Tetragonal U2Fe2Ga from first principles

U2Fe2Ga was built from U2Ir2Sn (P4/mbm) by replacing Sn by Ga, then replacing Ir by Fe.

How was it computed?
Structure relaxed by PBEsol in our DFT code. Also run on that structure: the hybrid HSE06 (our DFT code).

Computing times, on virtual CPUs of a shared Intel Xeon server
Method | k-points | One run
PBEsol (our DFT code) | 4×4×9 | 86 s on 1 CPU
r2SCAN (VASP) | 4×4×9 | not given
rMS-RPBEl (VASP) | 4×4×9 | not given
HSE06 (our DFT code) | 4×4×9 | 1.8 min on 16 CPUs
One run is the wall time to compute the 10-atom cell from scratch, at fixed geometry with those k-points, plus any analysis of its bands, orbitals and charges, which differs between methods.

The properties listed below are for a state with no moment on Fe. Spin-orbit coupling is strong in a 5f shell, and a method leaves it out unless its name or settings say otherwise. Spin-orbit coupling splits 5f bands by about 1 eV, so the gaps, masses and densities of states of a method without it are rough. PBEsol: Without a Hubbard U, the 5f levels lie too near the Fermi level, and PBEsol's volumes for magnetic 5f compounds are typically 4 to 5% below the measured ones. HSE06: A partly filled 5f shell can settle in one of several states, which need not be the lowest, nor the same in every cell. HSE06 tends to make a metal's bands too wide and its moments too large, so a GGA is often nearer to measurement. The density of states is a broadened average over interpolated bands, and can be 20% or more from the value at the Fermi level itself. A review of the runs doubts the formation energy from r2SCAN (VASP) and HSE06 (our DFT code), as a missing or small moment may come from starting with too little spin, or none.

Where are the atoms?
The crystal is tetragonal (P4/mbm). Its primitive cell in JSON:
{"lattice_angstrom": [[6.909, 0.0, 0.0], [0.0, 6.909, 0.0], [0.0, 0.0, 3.3259]], "species": ["Ga", "Ga", "Fe", "Fe", "Fe", "Fe", "U", "U", "U", "U"], "fractional": [[0.0, 0.0, 0.5], [0.5, 0.5, 0.5], [0.3606, 0.1394, 0.5], [0.6394, 0.8606, 0.5], [0.8606, 0.3606, 0.5], [0.1394, 0.6394, 0.5], [0.1731, 0.3269, 0.0], [0.8269, 0.6731, 0.0], [0.6731, 0.1731, 0.0], [0.3269, 0.8269, 0.0]]}

What does the calculation predict?
Property | PBEsol | HSE06
Formation energy (eV/atom) | −0.184 | n/a
Volume per atom (Å³) | 15.88 | n/a
Bulk modulus (GPa) | 172 | n/a
Density of states at E_F (states/eV per atom) | 1.19 | 0.83

It has no band gap in PBEsol, and the states at the Fermi level are mainly U f. It has none in HSE06 either.

What is known of its stability?
At 0 K, PBEsol finds a vibration that is very soft or unstable.